Crystal record: CsLaTl2I6 (R3)

This crystal was built from RbLaTl2I6 (R3) by replacing Rb by Cs.

The geometry is from HSE06 (our DFT code, 420 eV cutoff) under symmetry constraints. Values from r2SCAN (our DFT code) and the machine-learned potential SevenNet-0 follow a separate relaxation.

Computing times, on virtual CPUs of a shared AMD EPYC server
Method | k-points | One run
HSE06 (our DFT code) | 3×3×3 | 1.8 min on 4 CPUs
r2SCAN (our DFT code) | 3×3×3 | 87 s on 1 CPU
SCAN (VASP) | 3×3×3 | not given
MS1 (VASP) | 3×3×3 | not given
revM06 (VASP) | 2×2×2 | not given
SevenNet-0 | n/a | under 1 s on 1 CPU
One run is the wall time to compute the 10-atom cell from scratch, at fixed geometry with those k-points, plus any analysis of its bands, orbitals and charges, which differs between methods. Semilocal runs correct the energies, forces and stresses of revM06 (VASP) for a coarse k-mesh, and a single run's time leaves them out.

Spin-orbit coupling is left out of the properties listed below, though the crystal holds I and Tl. The formation energy's elemental references include the I2 molecule.

data_CsLaTl2I6
_symmetry_space_group_name_H-M 'R3'
_symmetry_Int_Tables_number 146
_cell_length_a 8.886
_cell_length_b 8.886
_cell_length_c 23.586
_cell_angle_alpha 90
_cell_angle_beta 90
_cell_angle_gamma 120
loop_
_atom_site_label
_atom_site_fract_x
_atom_site_fract_y
_atom_site_fract_z
Cs1 0 0 0.9955
I1 0.0411 0.3542 0.107
I2 0.2948 0.3728 0.2652
La1 0 0 0.5116
Tl1 0 0 0.1927
Tl2 0 0 0.7064

At 0 K, HSE06 finds no imaginary vibration at the zone centre, though PBEsol in our DFT code finds a vibration that is very soft or unstable.

Property | HSE06 | r2SCAN | SevenNet-0
Band gap (eV) | 3.92 | 3.08 | n/a
Formation energy (eV/atom) | −1.416 | −1.500 | −1.360
Volume per atom (Å³) | 53.76 | 52.49 | 54.52
Bulk modulus (GPa) | n/a | n/a | 9
Harmonic-mean hole mass (m_e) | n/a | 0.88 | n/a
Shear modulus (GPa) | n/a | n/a | 2

revM06 typically makes a semiconductor's gap 1.3 eV too wide. The hybrid revM06 in the program VASP disagrees on the band gap, giving 5.50 eV. Local-orbital WC in the program SIESTA disagrees on the volume per atom, giving 48.48 Å³.